Relaxed structures: Pt4S3Se5

In Pt4S3Se5, one Pt atom in 12 (site 4 of 4) was replaced by Fe, Nb or Sb. All runs used one cell of 36 atoms, in which the atoms and the lattice relaxed.

Pt4S3Se5 (P3m1), relaxed in rev-vdW-DF2 (VASP):
{"group": "P3m1", "cell": {"a": 3.706, "c": 19.861}, "sites": [["Pt", "1c", "2/3", "1/3", 0.2487], ["Pt", "1c", "2/3", "1/3", 0.5106], ["Pt", "1c", "2/3", "1/3", 0.7555], ["Pt", "1c", "2/3", "1/3", 0.9873], ["S", "1a", 0, 0, 0.5704], ["S", "1a", 0, 0, 0.8149], ["S", "1b", "1/3", "2/3", 0.9277], ["Se", "1a", 0, 0, 0.0534], ["Se", "1a", 0, 0, 0.316], ["Se", "1b", "1/3", "2/3", 0.1814], ["Se", "1b", "1/3", "2/3", 0.4443], ["Se", "1b", "1/3", "2/3", 0.6895]]}

Fe substituting for Pt (site 4 of 4) in Pt4S3Se5 (P3m1), 1 in 12, spin-polarized, relaxed in rev-vdW-DF2 (VASP):
{"group": "P31m", "cell": {"a": 6.394, "c": 19.587}, "sites": [["Fe", "1a", 0, 0, 0.7509], ["Pt", "1a", 0, 0, 0.0081], ["Pt", "1a", 0, 0, 0.2447], ["Pt", "1a", 0, 0, 0.4942], ["Pt", "2b", "1/3", "2/3", 0.0083], ["Pt", "2b", "1/3", "2/3", 0.2446], ["Pt", "2b", "1/3", "2/3", 0.4939], ["Pt", "2b", "1/3", "2/3", 0.7509], ["S", "3c", 0, 0.3331, 0.0688], ["S", "3c", 0, 0.6667, 0.1841], ["S", "3c", 0, 0.667, 0.4332], ["Se", "3c", 0, 0.3178, 0.8161], ["Se", "3c", 0, 0.3334, 0.3119], ["Se", "3c", 0, 0.3338, 0.5616], ["Se", "3c", 0, 0.6663, 0.9408], ["Se", "3c", 0, 0.6822, 0.6857]]}

Nb substituting for Pt (site 4 of 4) in Pt4S3Se5 (P3m1), 1 in 12, relaxed in rev-vdW-DF2 (VASP):
36
Lattice="-0.0269 6.3742 -0.0165 -5.4801 -3.1638 0.0336 -0.115 -0.0646 20.6531" pbc="T T T"
Pt -1.885 -1.072 0.41
Pt -3.725 2.115 0.41
Pt -0.069 2.101 0.409
S -3.703 -2.131 1.617
S -1.894 1.047 1.607
S -0.071 4.233 1.583
S -3.714 -0.005 3.872
S -0.052 -0.02 3.854
S -1.896 3.174 3.854
Pt -0.06 2.105 5.045
Pt -1.878 -1.074 5.062
Pt -3.723 2.12 5.062
Se -3.705 -2.129 6.403
Se -1.887 1.05 6.388
Se -0.069 4.23 6.37
S -3.714 -0.005 8.809
S -0.056 -0.026 8.793
S -1.903 3.174 8.793
Pt -1.881 -1.077 10.005
Pt -3.726 2.118 10.005
Pt -0.067 2.1 9.974
Se -3.716 -2.123 11.348
Se -5.549 1.051 11.349
Se -1.887 1.05 11.351
Se -5.444 3.148 14.032
Se -1.875 3.295 14.015
Se -3.737 -0.018 14.216
Pt -1.808 -0.955 15.529
Nb -0.429 1.892 15.502
Pt -3.584 2.121 15.529
Se -3.658 -2.076 16.862
Se -5.48 1.079 16.863
Se -1.95 1.014 17.246
Se -3.853 -0.081 19.743
Se -0.164 -0.08 19.711
Se -2.007 3.112 19.711

Sb substituting for Pt (site 4 of 4) in Pt4S3Se5 (P3m1), 1 in 12, relaxed in rev-vdW-DF2 (VASP):
{"group": "P31m", "cell": {"a": 6.416, "c": 20.339}, "sites": [["Pt", "1a", 0, 0, 0.02], ["Pt", "1a", 0, 0, 0.2454], ["Pt", "1a", 0, 0, 0.483], ["Pt", "2b", "1/3", "2/3", 0.0189], ["Pt", "2b", "1/3", "2/3", 0.2454], ["Pt", "2b", "1/3", "2/3", 0.484], ["Pt", "2b", "1/3", "2/3", 0.7491], ["S", "3c", 0, 0.3341, 0.0771], ["S", "3c", 0, 0.666, 0.4257], ["S", "3c", 0, 0.6667, 0.1874], ["Sb", "1a", 0, 0, 0.7507], ["Se", "3c", 0, 0.3315, 0.549], ["Se", "3c", 0, 0.3333, 0.3099], ["Se", "3c", 0, 0.3599, 0.8221], ["Se", "3c", 0, 0.6442, 0.6767], ["Se", "3c", 0, 0.6686, 0.9542]]}
